Relaxed structures: GaP

Shear strain was applied to GaP between [0001] and [11-20]. The strain is the decrease of the right angle between them, in hundredths of a radian. Only the atoms relaxed in the strained cells.

GaP (P63mc), relaxed in revPBE (VASP):
{"group": "P6_3mc", "cell": {"a": 3.905, "c": 6.431}, "sites": [["Ga", "2b", "1/3", "2/3", 0.0003], ["P", "2b", "1/3", "2/3", 0.3746]]}

GaP (P63mc), +1.8% shear strain between [0001] and [11-20], relaxed in PBEsol (our DFT code):
{"group": "Cc", "cell": {"a": 3.833, "b": 6.639, "c": 6.319, "beta": 91.03}, "sites": [["Ga", "4a", 0.4988, 0.1667, 0.4995], ["P", "4a", 0.0012, 0.3334, 0.6256]]}

GaP (P63mc), +1.8% shear strain between [0001] and [11-20], relaxed in revPBE (VASP):
{"group": "Cc", "cell": {"a": 3.905, "b": 6.763, "c": 6.431, "beta": 91.03}, "sites": [["Ga", "4a", 0.4989, 0.1667, 0.4996], ["P", "4a", 0.0011, 0.3334, 0.6255]]}

GaP (P63mc), +3.6% shear strain between [0001] and [11-20], relaxed in PBEsol (our DFT code):
{"group": "Cc", "cell": {"a": 3.833, "b": 6.639, "c": 6.32, "beta": 92.06}, "sites": [["Ga", "4a", 0.4976, 0.1668, 0.4994], ["P", "4a", 0.0024, 0.3336, 0.6257]]}

GaP (P63mc), +3.6% shear strain between [0001] and [11-20], relaxed in revPBE (VASP):
{"group": "Cc", "cell": {"a": 3.905, "b": 6.763, "c": 6.432, "beta": 92.06}, "sites": [["Ga", "4a", 0.4979, 0.1668, 0.4996], ["P", "4a", 0.0021, 0.3336, 0.6255]]}

GaP (P63mc), +5.4% shear strain between [0001] and [11-20], relaxed in PBEsol (our DFT code):
{"group": "Cc", "cell": {"a": 3.834, "b": 6.639, "c": 6.321, "beta": 93.09}, "sites": [["Ga", "4a", 0.4964, 0.167, 0.4994], ["P", "4a", 0.0036, 0.3339, 0.6257]]}

GaP (P63mc), +5.4% shear strain between [0001] and [11-20], relaxed in revPBE (VASP):
{"group": "Cc", "cell": {"a": 3.906, "b": 6.763, "c": 6.434, "beta": 93.09}, "sites": [["Ga", "4a", 0.4968, 0.167, 0.4996], ["P", "4a", 0.0032, 0.3339, 0.6255]]}

GaP (P63mc), +5.4% shear strain between [0001] and [11-20], relaxed in r2SCAN (our DFT code):
{"group": "Cc", "cell": {"a": 3.843, "b": 6.655, "c": 6.34, "beta": 93.09}, "sites": [["Ga", "4a", 0.4966, 0.167, 0.4994], ["P", "4a", 0.0034, 0.3339, 0.6258]]}
